Relaxed structures: PtPdSe4

Biaxial strain was applied to PtPdSe4 in the (010) plane. Positive strain is tensile. Indices refer to the conventional cell of the ordered crystal (P21/c). The atoms and the rest of the lattice relaxed, so that the only stress is the imposed one.

PtPdSe4 (P21/c), -1% biaxial strain in the (010) plane, relaxed in PBEsol (VASP):
{"group": "P2_1/c", "cell": {"a": 5.674, "b": 5.878, "c": 7.73, "beta": 90.68}, "sites": [["Pd", "2a", 0, 0, 0], ["Pt", "2d", 0.5, 0, 0.5], ["Se", "4e", 0.1106, 0.1202, 0.4039], ["Se", "4e", 0.3882, 0.6212, 0.4033]]}

PtPdSe4 (P21/c), -2% biaxial strain in the (010) plane, relaxed in PBEsol (VASP):
{"group": "P2_1/c", "cell": {"a": 5.617, "b": 5.895, "c": 7.652, "beta": 90.68}, "sites": [["Pd", "2a", 0, 0, 0], ["Pt", "2d", 0.5, 0, 0.5], ["Se", "4e", 0.1085, 0.1205, 0.4016], ["Se", "4e", 0.39, 0.6215, 0.4011]]}

PtPdSe4 (P21/c), -3% biaxial strain in the (010) plane, relaxed in PBEsol (VASP):
{"group": "P2_1/c", "cell": {"a": 5.56, "b": 5.916, "c": 7.574, "beta": 90.68}, "sites": [["Pd", "2a", 0, 0, 0], ["Pt", "2d", 0.5, 0, 0.5], ["Se", "4e", 0.1063, 0.1208, 0.3994], ["Se", "4e", 0.392, 0.6219, 0.399]]}

PtPdSe4 (P21/c), -3% biaxial strain in the (010) plane, other dimensions held, relaxed in PBEsol (VASP):
{"group": "P2_1/c", "cell": {"a": 5.56, "b": 5.863, "c": 7.574, "beta": 90.68}, "sites": [["Pd", "2a", 0, 0, 0], ["Pt", "2d", 0.5, 0, 0.5], ["Se", "4e", 0.1061, 0.1197, 0.3983], ["Se", "4e", 0.3921, 0.6205, 0.3977]]}
